Monoclinic As2SeSBr2 from first principles

This crystal was built from AsSBr (P21/m) by replacing 50% of the S by Se in an ordered pattern.

The geometry is from HSE06+D3 (VASP, 520 eV cutoff) under symmetry constraints. Single-point runs followed with RPA@r2SCAN (VASP). Values from r2SCAN+D3(BJ) (our DFT code) follow a separate relaxation.

Computing times, on virtual CPUs of a shared AMD EPYC server
Method | k-points | One run
HSE06+D3 (VASP) | 3×4×3 | not given
r2SCAN+D3(BJ) (our DFT code) | 4×7×4 | 55 s on 1 CPU
TASK (VASP) | 4×7×4 | not given
r2SCAN+rVV10 (VASP) | 4×7×4 | not given
DD-r2SCANH (our DFT code) | 3×4×2 | 59 s on 1 CPU
RPA@r2SCAN (VASP) | n/a | not given
One run is the wall time to compute the 6-atom cell from scratch, at fixed geometry with those k-points, plus any analysis of its bands, orbitals and charges, which differs between methods. One run of DD-r2SCANH (our DFT code) leaves out the run for its permittivity. Semilocal runs correct the energies, forces and stresses of HSE06+D3 (VASP) for a coarse k-mesh, and a single run's time leaves them out. The RPA's time for a cell covers about twenty starts of its program, on the primitive cell and several k-meshes, which count as one run.

The formation energy's elemental references include the Br2 molecule and the S8 molecule. The RPA's numerical error is about 5 meV per atom in a crystal with a clear gap and 15 in one without, or at times three times that, so it doesn't resolve smaller differences. HSE06+D3 (VASP): In tests on layered crystals, this functional mostly had a layer's own lattice within 1%, but put the layers 2 to 3% too far apart. The HSE06+D3 k-mesh is coarse, which can put its gap about 0.05 eV off.

The crystal is monoclinic (Pm). Its primitive cell in fractional coordinates:
a, b, c = 6.419, 3.745, 6.677 Å; α, β, γ = 90°, 90.93°, 90°
Se 0.2714 0.25 0.9224
S 0.7061 0.75 0.0731
As 0.4978 0.25 0.2178
As 0.5105 0.75 0.7814
Br 0.778 0.25 0.6203
Br 0.2362 0.75 0.385

At 0 K, rVV10 in our DFT code finds almost no stiffness against one strain.

Method | Band gap (eV) | Formation energy (eV/atom) | Volume per atom (Å³) | Harmonic-mean electron mass (m_e)
HSE06+D3 | 1.70 | n/a | 26.74 | n/a
r2SCAN+D3(BJ) | 1.29 | −0.393 | 26.07 | 0.426
RPA@r2SCAN | n/a | −0.332 | n/a | n/a

In HSE06+D3 the gap is indirect. rVV10 in our DFT code disagrees on the harmonic-mean electron mass, giving 0.245 m_e. Rev-vdW-DF2 in the program VASP disagrees on the harmonic-mean electron mass, giving 0.256 m_e. The cohesive energies that follow leave out zero-point motion and spin-orbit coupling. Auxiliary-field quantum Monte Carlo (AFQMC, in our DFT code with VASP) gives a cohesive energy of 2.67 ± 0.08 eV/atom at the HSE06+D3 geometry, while PBEsol gives 3.03, r2SCAN gives 2.60, Hartree-Fock gives 0.61 and the RPA on Hartree-Fock's orbitals gives 2.12.